Relaxed structures: Pt5Au

In Pt5Au, every Pt atom was replaced by Ni, Ru or Pd. Each began in the structure of Pt5Au, and the atoms and the lattice relaxed within its symmetry.

Pt5Au (P4/mmm), relaxed in r2SCAN (our DFT code):
{"group": "P4/mmm", "cell": {"a": 2.793, "c": 12.04}, "sites": [["Au", "1d", 0.5, 0.5, 0.5], ["Pt", "1a", 0, 0, 0], ["Pt", "2g", 0, 0, 0.3255], ["Pt", "2h", 0.5, 0.5, 0.1625]]}

Pt5Au (P4/mmm), relaxed in PBEsol (our DFT code):
{"group": "P4/mmm", "cell": {"a": 2.78, "c": 11.922}, "sites": [["Au", "1d", 0.5, 0.5, 0.5], ["Pt", "1a", 0, 0, 0], ["Pt", "2g", 0, 0, 0.3263], ["Pt", "2h", 0.5, 0.5, 0.163]]}

Pt5Au (P4/mmm), relaxed in LDA (VASP):
{"group": "P4/mmm", "cell": {"a": 2.767, "c": 11.861}, "sites": [["Au", "1d", 0.5, 0.5, 0.5], ["Pt", "1a", 0, 0, 0], ["Pt", "2g", 0, 0, 0.3266], ["Pt", "2h", 0.5, 0.5, 0.1632]]}

Pt5Au (P4/mmm), relaxed in MS0 (VASP):
{"group": "P4/mmm", "cell": {"a": 2.764, "c": 11.812}, "sites": [["Au", "1d", 0.5, 0.5, 0.5], ["Pt", "1a", 0, 0, 0], ["Pt", "2g", 0, 0, 0.3257], ["Pt", "2h", 0.5, 0.5, 0.1627]]}

Pt5Au (P4/mmm), relaxed in HSE03 (our DFT code):
{"group": "P4/mmm", "cell": {"a": 2.786, "c": 12.044}, "sites": [["Au", "1d", 0.5, 0.5, 0.5], ["Pt", "1a", 0, 0, 0], ["Pt", "2g", 0, 0, 0.3247], ["Pt", "2h", 0.5, 0.5, 0.1618]]}

Pt5Au (P4/mmm), relaxed in HSE06 (our DFT code):
{"group": "P4/mmm", "cell": {"a": 2.78, "c": 12.069}, "sites": [["Au", "1d", 0.5, 0.5, 0.5], ["Pt", "1a", 0, 0, 0], ["Pt", "2g", 0, 0, 0.3246], ["Pt", "2h", 0.5, 0.5, 0.1616]]}

Pt5Au (P4/mmm), relaxed in vdW-DF-cx (SIESTA):
{"group": "P4/mmm", "cell": {"a": 2.785, "c": 12.025}, "sites": [["Au", "1d", 0.5, 0.5, 0.5], ["Pt", "1a", 0, 0, 0], ["Pt", "2g", 0, 0, 0.3247], ["Pt", "2h", 0.5, 0.5, 0.1623]]}

Ni5Au (P4/mmm), spin-polarized, relaxed in PBEsol (our DFT code):
{"group": "P4/mmm", "cell": {"a": 2.597, "c": 10.306}, "sites": [["Au", "1d", 0.5, 0.5, 0.5], ["Ni", "1a", 0, 0, 0], ["Ni", "2g", 0, 0, 0.3082], ["Ni", "2h", 0.5, 0.5, 0.1551]]}

Ni5Au (P4/mmm), spin-polarized, relaxed in LDA (VASP):
{"group": "P4/mmm", "cell": {"a": 2.587, "c": 10.078}, "sites": [["Au", "1d", 0.5, 0.5, 0.5], ["Ni", "1a", 0, 0, 0], ["Ni", "2g", 0, 0, 0.3069], ["Ni", "2h", 0.5, 0.5, 0.1542]]}

Ni5Au (P4/mmm), spin-polarized, relaxed in MS0 (VASP):
{"group": "P4/mmm", "cell": {"a": 2.606, "c": 10.22}, "sites": [["Au", "1d", 0.5, 0.5, 0.5], ["Ni", "1a", 0, 0, 0], ["Ni", "2g", 0, 0, 0.3084], ["Ni", "2h", 0.5, 0.5, 0.1563]]}

Ni5Au (P4/mmm), spin-polarized, relaxed in HSE06 (our DFT code) (doubtful):
{"group": "P4/mmm", "cell": {"a": 2.687, "c": 10.345}, "sites": [["Au", "1d", 0.5, 0.5, 0.5], ["Ni", "1a", 0, 0, 0], ["Ni", "2g", 0, 0, 0.3075], ["Ni", "2h", 0.5, 0.5, 0.1502]]}

Ni5Au (P4/mmm), spin-polarized, relaxed in vdW-DF-cx (SIESTA):
{"group": "P4/mmm", "cell": {"a": 2.62, "c": 10.279}, "sites": [["Au", "1d", 0.5, 0.5, 0.5], ["Ni", "1a", 0, 0, 0], ["Ni", "2g", 0, 0, 0.3062], ["Ni", "2h", 0.5, 0.5, 0.1545]]}

Ru5Au (P4/mmm), relaxed in PBEsol (our DFT code):
{"group": "P4/mmm", "cell": {"a": 2.692, "c": 11.571}, "sites": [["Au", "1d", 0.5, 0.5, 0.5], ["Ru", "1a", 0, 0, 0], ["Ru", "2g", 0, 0, 0.3167], ["Ru", "2h", 0.5, 0.5, 0.1643]]}

Ru5Au (P4/mmm), relaxed in LDA (VASP):
{"group": "P4/mmm", "cell": {"a": 2.678, "c": 11.512}, "sites": [["Au", "1d", 0.5, 0.5, 0.5], ["Ru", "1a", 0, 0, 0], ["Ru", "2g", 0, 0, 0.317], ["Ru", "2h", 0.5, 0.5, 0.1642]]}

Ru5Au (P4/mmm), relaxed in MS0 (VASP):
{"group": "P4/mmm", "cell": {"a": 2.69, "c": 11.577}, "sites": [["Au", "1d", 0.5, 0.5, 0.5], ["Ru", "1a", 0, 0, 0], ["Ru", "2g", 0, 0, 0.3181], ["Ru", "2h", 0.5, 0.5, 0.1644]]}

Ru5Au (P4/mmm), relaxed in HSE06 (our DFT code):
{"group": "P4/mmm", "cell": {"a": 2.686, "c": 11.599}, "sites": [["Au", "1d", 0.5, 0.5, 0.5], ["Ru", "1a", 0, 0, 0], ["Ru", "2g", 0, 0, 0.3144], ["Ru", "2h", 0.5, 0.5, 0.1635]]}

Ru5Au (P4/mmm), relaxed in vdW-DF-cx (SIESTA):
{"group": "P4/mmm", "cell": {"a": 2.705, "c": 11.634}, "sites": [["Au", "1d", 0.5, 0.5, 0.5], ["Ru", "1a", 0, 0, 0], ["Ru", "2g", 0, 0, 0.3156], ["Ru", "2h", 0.5, 0.5, 0.1637]]}

Pd5Au (P4/mmm), relaxed in LDA (VASP):
{"group": "P4/mmm", "cell": {"a": 2.747, "c": 11.594}, "sites": [["Au", "1d", 0.5, 0.5, 0.5], ["Pd", "1a", 0, 0, 0], ["Pd", "2g", 0, 0, 0.3258], ["Pd", "2h", 0.5, 0.5, 0.1623]]}

Pd5Au (P4/mmm), relaxed in MS0 (VASP):
{"group": "P4/mmm", "cell": {"a": 2.765, "c": 11.704}, "sites": [["Au", "1d", 0.5, 0.5, 0.5], ["Pd", "1a", 0, 0, 0], ["Pd", "2g", 0, 0, 0.3263], ["Pd", "2h", 0.5, 0.5, 0.1622]]}

Pd5Au (P4/mmm), relaxed in HSE03 (our DFT code):
{"group": "P4/mmm", "cell": {"a": 2.8, "c": 11.774}, "sites": [["Au", "1d", 0.5, 0.5, 0.5], ["Pd", "1a", 0, 0, 0], ["Pd", "2g", 0, 0, 0.3253], ["Pd", "2h", 0.5, 0.5, 0.161]]}

Pd5Au (P4/mmm), relaxed in HSE06 (our DFT code):
{"group": "P4/mmm", "cell": {"a": 2.81, "c": 11.669}, "sites": [["Au", "1d", 0.5, 0.5, 0.5], ["Pd", "1a", 0, 0, 0], ["Pd", "2g", 0, 0, 0.325], ["Pd", "2h", 0.5, 0.5, 0.1606]]}

Pd5Au (P4/mmm), relaxed in vdW-DF-cx (SIESTA):
{"group": "P4/mmm", "cell": {"a": 2.786, "c": 11.66}, "sites": [["Au", "1d", 0.5, 0.5, 0.5], ["Pd", "1a", 0, 0, 0], ["Pd", "2g", 0, 0, 0.3243], ["Pd", "2h", 0.5, 0.5, 0.1616]]}

Ru5Au (P4/mmm), held on the lattice of Pt5Au, relaxed in r2SCAN (our DFT code):
{"group": "P4/mmm", "cell": {"a": 2.793, "c": 12.039}, "sites": [["Au", "1d", 0.5, 0.5, 0.5], ["Ru", "1a", 0, 0, 0], ["Ru", "2g", 0, 0, 0.3084], ["Ru", "2h", 0.5, 0.5, 0.1635]]}

Ru5Au (P4/mmm), held on the lattice of Pt5Au, relaxed in PBEsol (our DFT code):
{"group": "P4/mmm", "cell": {"a": 2.78, "c": 11.922}, "sites": [["Au", "1d", 0.5, 0.5, 0.5], ["Ru", "1a", 0, 0, 0], ["Ru", "2g", 0, 0, 0.3109], ["Ru", "2h", 0.5, 0.5, 0.164]]}

Ru5Au (P4/mmm), held on the lattice of Pt5Au, relaxed in LDA (VASP):
{"group": "P4/mmm", "cell": {"a": 2.767, "c": 11.861}, "sites": [["Au", "1d", 0.5, 0.5, 0.5], ["Ru", "1a", 0, 0, 0], ["Ru", "2g", 0, 0, 0.3112], ["Ru", "2h", 0.5, 0.5, 0.1641]]}

Ru5Au (P4/mmm), held on the lattice of Pt5Au, relaxed in MS0 (VASP):
{"group": "P4/mmm", "cell": {"a": 2.764, "c": 11.812}, "sites": [["Au", "1d", 0.5, 0.5, 0.5], ["Ru", "1a", 0, 0, 0], ["Ru", "2g", 0, 0, 0.3141], ["Ru", "2h", 0.5, 0.5, 0.1646]]}

Ru5Au (P4/mmm), held on the lattice of Pt5Au, relaxed in HSE06 (our DFT code):
{"group": "P4/mmm", "cell": {"a": 2.78, "c": 12.066}, "sites": [["Au", "1d", 0.5, 0.5, 0.5], ["Ru", "1a", 0, 0, 0], ["Ru", "2g", 0, 0, 0.3055], ["Ru", "2h", 0.5, 0.5, 0.1622]]}

Ru5Au (P4/mmm), held on the lattice of Pt5Au, relaxed in vdW-DF-cx (SIESTA):
{"group": "P4/mmm", "cell": {"a": 2.784, "c": 12.028}, "sites": [["Au", "1d", 0.5, 0.5, 0.5], ["Ru", "1a", 0, 0, 0], ["Ru", "2g", 0, 0, 0.3095], ["Ru", "2h", 0.5, 0.5, 0.1629]]}
